Crystal record: BaPd3O4 (Pm-3n)

This crystal was built from CaCu3O4 (Pm-3n) by replacing Ca by Ba, then replacing Cu by Pd.

Method
We optimised the atoms and lattice with plane-wave r2SCAN in VASP, keeping the symmetry. For comparison we relaxed it with PBEsol (VASP) and the machine-learned potential MACE-MPA-0.

Computing times, on virtual CPUs of a shared Intel Xeon server
Method | k-points | One run
r2SCAN (VASP) | 6×6×6 | not given
r2SCAN (GPAW) | 6×6×6 | 22 min on 8 CPUs
PBEsol (VASP) | 6×6×6 | not given
HSE06 (VASP) | 6×6×6 | not given
MACE-MPA-0 | n/a | under 1 s on 1 CPU
PBEsol+DMFT (w2dynamics) | 6×6×6 | not given
One run is the wall time to compute the 16-atom cell from scratch, at fixed geometry with those k-points, plus any analysis of its bands, orbitals and charges, which differs between methods. HSE06 (VASP) takes its exact exchange from every second k-point along each axis. DMFT's k-points and times are for primitive cells, which can have fewer atoms, and one run covers its bands and all the iterations of its loop.

The density of states is a broadened average over interpolated bands, and can be 20% or more from the value at the Fermi level itself.

Structure
data_BaPd3O4
_symmetry_space_group_name_H-M 'Pm-3n'
_symmetry_Int_Tables_number 223
_cell_length_a 5.976
_cell_length_b 5.976
_cell_length_c 5.976
_cell_angle_alpha 90
_cell_angle_beta 90
_cell_angle_gamma 90
loop_
_atom_site_label
_atom_site_fract_x
_atom_site_fract_y
_atom_site_fract_z
O1 0.25 0.25 0.25
Ba1 0 0 0
Pd1 0 0.5 0.25

Stability
At 0 K, MACE-MPA-0 finds no imaginary vibration at the zone centre.

Properties
Property | r2SCAN | PBEsol | MACE-MPA-0
Formation energy (eV/atom) | −1.209 | −1.111 | −1.113
Volume per atom (Å³) | 13.34 | 12.99 | 13.65
Bulk modulus (GPa) | n/a | n/a | 141
Density of states within 0.4 eV of E_F (states/eV per atom) | 0.27 | 0.37 | n/a

It has no band gap in r2SCAN, and the states at the Fermi level are mainly Pd d. In GPAW, r2SCAN gives a formation energy of −1.109 eV/atom. Dynamical mean-field theory (PBEsol+DMFT in w2dynamics; U = 5.2 eV and J = 0.7 eV on Pd d; a static U of 8 eV on O p) describes the paramagnet at 600 K. Such results depend on U and J, and some true Mott insulators stay metals. The paramagnet is a Fermi liquid. It has a mass enhancement of 1.2 and no large unscreened d moment.